Monoclinic MgCdZn2Te2Se2 from first principles

This crystal was built from MgCdZn2Te4 (I-42m) by replacing 50% of the Te by Se in an ordered pattern.

Our DFT code relaxed the cell in r2SCAN, with our DFT code's soft PAW datasets, plane waves to 500 eV, Gaussian smearing of 0.02 eV. That geometry also served for the hybrid HSE06 (VASP). A copy was also relaxed with PBEsol (our DFT code).

Computing times, on virtual CPUs of a shared AMD EPYC server
Method | k-points | One run
r2SCAN (our DFT code) | 6×6×6 | 3.3 min on 1 CPU
PBEsol (our DFT code) | 6×6×6 | 2 min on 1 CPU
r2SCAN+D3(BJ) (our DFT code) | 6×6×6 | 1.9 min on 1 CPU
MGGAC (VASP) | 6×6×6 | not given
HSE06 (VASP) | 3×3×3 | not given
DD-RSH-CAM (VASP) | 3×3×3 | not given
One run is the wall time to compute the 8-atom cell from scratch, at fixed geometry with those k-points, plus any analysis of its bands, orbitals and charges, which differs between methods. One run of DD-RSH-CAM (VASP) leaves out the run for its permittivity.

Spin-orbit coupling is left out of the properties listed below, though the crystal holds Te.

The crystal is monoclinic (C2). Its primitive cell in POSCAR format:
MgCdZn2Te2Se2
1.0
-3.0243 3.0225 6.1326
3.0343 -3.0225 6.1375
3.0243 3.0225 -6.1326
Mg Zn Cd Te Se
1 2 1 2 2
Direct
0.0309 0 0.0309
0.2475 0.7721 0.5198
0.7478 0.2279 0.4754
0.477 0.5 0.977
0.8866 0.3775 0.9987
0.6212 0.6225 0.5091
0.3796 0.8896 0.9989
0.1093 0.1104 0.49

Mg has 2 Se at 2.57 and 2 Te at 2.77 Å; Zn has 2 Se at 2.48 to 2.49 and 2 Te at 2.66 Å; Cd has 2 Se at 2.67 and 2 Te at 2.80 Å.

At 0 K, r2SCAN finds no imaginary vibration at the zone centre. Its r2SCAN energy of mixing from MgCdZn2Te4 and MgCdZn2Se4 in the I-42m structure is +12 meV/atom.

Property | r2SCAN | HSE06 | PBEsol
Band gap (eV) | 1.78 | 2.19 | 1.19
Formation energy (eV/atom) | −0.808 | n/a | −0.617
Volume per atom (Å³) | 28.09 | n/a | 27.53
Mean static permittivity | 9.5 | n/a | n/a
Harmonic-mean electron mass (m_e) | 0.136 | n/a | n/a

In r2SCAN the gap is direct; the valence edge is mainly Te p and Se p.